Relaxed structures: Fe2Si

Films of Fe2Si with (10-10) faces were cut to different thicknesses. Each has the bulk's composition, and bare surfaces. The in-plane lattice was held at the bulk's, and all atoms relaxed.

Fe2Si (P-3m1), spin-polarized, relaxed in PBEsol (GPAW):
{"group": "P-3m1", "cell": {"a": 3.902, "c": 4.799}, "sites": [["Fe", "1a", 0, 0, 0], ["Fe", "1b", 0, 0, 0.5], ["Fe", "2d", "1/3", "2/3", 0.6776], ["Si", "2d", "1/3", "2/3", 0.1801]]}

The (10-10) surface of Fe2Si (P-3m1), 6.7 Å film, spin-polarized, relaxed in PBEsol (GPAW):
12
Lattice="3.902 0 0 0 4.7988 0 0 0 18.6069" pbc="T T F"
Si 0 1.066 6.529
Fe 0 3.463 6.54
Fe 1.951 2.392 7.456
Fe 1.951 4.776 7.57
Fe 0 1.6 8.799
Si 0 3.958 8.811
Si 1.951 0.841 9.796
Fe 1.951 3.199 9.807
Fe 0 0.022 11.037
Fe 0 2.407 11.151
Fe 1.951 1.336 12.067
Si 1.951 3.733 12.078

The (10-10) surface of Fe2Si (P-3m1), 10.1 Å film, spin-polarized, relaxed in PBEsol (GPAW):
18
Lattice="3.902 0 0 0 4.7988 0 0 0 21.971" pbc="T T F"
Si 0 1.086 6.489
Fe 0 3.481 6.505
Fe 1.951 2.406 7.451
Fe 1.951 4.782 7.557
Fe 0 1.572 8.76
Si 0 3.948 8.775
Fe 1.951 3.243 9.832
Si 1.951 0.872 9.854
Fe 0 0 10.986
Fe 0 2.399 10.986
Fe 1.951 1.556 12.139
Si 1.951 3.927 12.117
Si 0 0.85 13.196
Fe 0 3.227 13.211
Fe 1.951 0.017 14.414
Fe 1.951 2.393 14.52
Fe 0 1.317 15.466
Si 0 3.713 15.482

The (10-10) surface of Fe2Si (P-3m1), 13.5 Å film, spin-polarized, relaxed in PBEsol (GPAW):
24
Lattice="3.902 0 0 0 4.7988 0 0 0 25.3352" pbc="T T F"
Si 0 1.08 6.481
Fe 0 3.475 6.502
Fe 1.951 2.4 7.441
Fe 1.951 4.776 7.548
Fe 0 1.576 8.752
Si 0 3.952 8.774
Si 1.951 0.867 9.833
Fe 1.951 3.239 9.82
Fe 0 2.401 10.984
Fe 0 4.797 10.985
Fe 1.951 1.538 12.099
Si 1.951 3.924 12.09
Si 0 0.874 13.246
Fe 0 3.261 13.236
Fe 1.951 0.002 14.35
Fe 1.951 2.398 14.351
Fe 0 1.56 15.515
Si 0 3.932 15.502
Si 1.951 0.847 16.561
Fe 1.951 3.223 16.583
Fe 0 0.023 17.788
Fe 0 2.399 17.895
Fe 1.951 1.324 18.833
Si 1.951 3.719 18.854
